Relaxed structures: KRhSe2

In KRhSe2, every K atom was replaced by Na, Rb or Tl. Each began in the structure of KRhSe2, and the atoms and the lattice relaxed within its symmetry.

KRhSe2 (R-3m), relaxed in PBEsol (VASP):
{"group": "R-3m", "cell": {"a": 3.846, "c": 20.882}, "sites": [["K", "3a", 0, 0, 0], ["Rh", "3b", 0, 0, 0.5], ["Se", "6c", 0, 0, 0.2226]]}

KRhSe2 (R-3m), relaxed in PBE0 (VASP):
{"group": "R-3m", "cell": {"a": 3.822, "c": 21.552}, "sites": [["K", "3a", 0, 0, 0], ["Rh", "3b", 0, 0, 0.5], ["Se", "6c", 0, 0, 0.2228]]}

KRhSe2 (R-3m), relaxed in LDA (SIESTA):
{"group": "R-3m", "cell": {"a": 3.845, "c": 20.354}, "sites": [["K", "3a", 0, 0, 0], ["Rh", "3b", 0, 0, 0.5], ["Se", "6c", 0, 0, 0.2251]]}

NaRhSe2 (R-3m), relaxed in PBEsol (VASP):
{"group": "R-3m", "cell": {"a": 3.77, "c": 19.572}, "sites": [["Na", "3a", 0, 0, 0], ["Rh", "3b", 0, 0, 0.5], ["Se", "6c", 0, 0, 0.229]]}

NaRhSe2 (R-3m), relaxed in LDA (SIESTA):
{"group": "R-3m", "cell": {"a": 3.766, "c": 19.225}, "sites": [["Na", "3a", 0, 0, 0], ["Rh", "3b", 0, 0, 0.5], ["Se", "6c", 0, 0, 0.2315]]}

RbRhSe2 (R-3m), relaxed in PBEsol (VASP):
{"group": "R-3m", "cell": {"a": 3.873, "c": 21.59}, "sites": [["Rb", "3a", 0, 0, 0], ["Rh", "3b", 0, 0, 0.5], ["Se", "6c", 0, 0, 0.2199]]}

RbRhSe2 (R-3m), relaxed in PBE0 (VASP):
{"group": "R-3m", "cell": {"a": 3.85, "c": 22.296}, "sites": [["Rb", "3a", 0, 0, 0], ["Rh", "3b", 0, 0, 0.5], ["Se", "6c", 0, 0, 0.2203]]}

RbRhSe2 (R-3m), relaxed in LDA (SIESTA):
{"group": "R-3m", "cell": {"a": 3.872, "c": 21.188}, "sites": [["Rb", "3a", 0, 0, 0], ["Rh", "3b", 0, 0, 0.5], ["Se", "6c", 0, 0, 0.222]]}

TlRhSe2 (R-3m), relaxed in r2SCAN (VASP):
{"group": "R-3m", "cell": {"a": 3.82, "c": 21.694}, "sites": [["Rh", "3b", 0, 0, 0.5], ["Se", "6c", 0, 0, 0.2237], ["Tl", "3a", 0, 0, 0]]}

TlRhSe2 (R-3m), relaxed in LDA (SIESTA):
{"group": "R-3m", "cell": {"a": 3.8, "c": 20.902}, "sites": [["Rh", "3b", 0, 0, 0.5], ["Se", "6c", 0, 0, 0.2257], ["Tl", "3a", 0, 0, 0]]}

TlRhSe2 (R-3m), held on the lattice of KRhSe2, relaxed in PBEsol (VASP):
{"group": "R-3m", "cell": {"a": 3.846, "c": 20.882}, "sites": [["Rh", "3b", 0, 0, 0.5], ["Se", "6c", 0, 0, 0.2234], ["Tl", "3a", 0, 0, 0]]}

TlRhSe2 (R-3m), held on the lattice of KRhSe2, relaxed in r2SCAN (VASP):
{"group": "R-3m", "cell": {"a": 3.854, "c": 21.343}, "sites": [["Rh", "3b", 0, 0, 0.5], ["Se", "6c", 0, 0, 0.2238], ["Tl", "3a", 0, 0, 0]]}

TlRhSe2 (R-3m), held on the lattice of KRhSe2, relaxed in LDA (SIESTA):
{"group": "R-3m", "cell": {"a": 3.845, "c": 20.357}, "sites": [["Rh", "3b", 0, 0, 0.5], ["Se", "6c", 0, 0, 0.2259], ["Tl", "3a", 0, 0, 0]]}
